Crystal record: Fe2Au3Ge (P63/mmc)

This crystal was built from Mn2Cu3Ge (P63/mmc) by replacing Mn by Fe, then replacing Cu by Au.

Method
We optimised the atoms and lattice with plane-wave PBEsol in GPAW, keeping the symmetry. For comparison we relaxed it with the machine-learned potential SevenNet-l3i5 and r2SCAN (VASP).

Computing times, on virtual CPUs of a shared Intel Xeon server
Method | k-points | One run
PBEsol (GPAW) | 8×8×5 | 1.8 min on 8 CPUs
r2SCAN-L (VASP) | 8×8×5 | not given
r2SCAN (VASP) | 8×8×5 | not given
SevenNet-l3i5 | n/a | under 1 s on 1 CPU
PBEsol+DMFT (w2dynamics) | 8×8×4 | not given
One run is the wall time to compute the 12-atom cell from scratch, at fixed geometry with those k-points, plus any analysis of its bands, orbitals and charges, which differs between methods. DMFT's k-points and times are for primitive cells, which can have fewer atoms, and one run covers its bands and all the iterations of its loop.

A machine-learned potential finds that this structure, once disturbed, distorts and gains at least 233 meV per atom. The density of states is a broadened average over interpolated bands, and can be 20% or more from the value at the Fermi level itself. Bulk Fe2Au3Ge was computed with parallel spins. At its relaxed geometry under PBEsol, one antiparallel start ends about 390 meV per magnetic atom higher, and no other order was tried.

Properties
Property | Method and value
Formation energy (eV/atom) | PBEsol gives 0.424, SevenNet-l3i5 gives 0.339, r2SCAN gives 0.401
Spin moment per atom (μB) | PBEsol gives 1.02, r2SCAN gives 1.07
Volume per atom (Å³) | PBEsol gives 16.76, SevenNet-l3i5 gives 18.02, r2SCAN gives 17.04
Density of states within 0.4 eV of E_F (states/eV per atom) | PBEsol gives 0.76, r2SCAN gives 0.66

It has no band gap in PBEsol, and the states at the Fermi level are mainly Fe d. Dynamical mean-field theory (PBEsol+DMFT in w2dynamics; U = 6.6 eV and J = 0.82 eV on Fe d) describes the paramagnet at 600 K. Such results depend on U and J. The paramagnet is a bad metal, in which d electrons of Fe scatter too strongly to form quasiparticles, so it has no mass enhancement. It has unscreened d moments of up to 2.9 μB.

Stability
At 0 K, SevenNet-l3i5 finds it unstable against strain. In PBEsol it is unstable against its elements.

Structure
The crystal is hexagonal (P63/mmc). Its primitive cell in extended XYZ format, in Å:
12
Lattice="5.5394 0 0 -2.7697 4.7972 0 0 0 7.5698" pbc="T T T"
Fe 0 3.198 0.692
Fe 2.77 1.599 6.878
Fe 2.77 1.599 4.477
Fe 0 3.198 3.093
Au 2.77 3.131 1.892
Au 0 1.667 5.677
Au -1.326 3.964 5.677
Au 4.096 0.833 1.892
Au 1.443 0.833 1.892
Au 1.326 3.964 5.677
Ge 0 0 0
Ge 0 0 3.785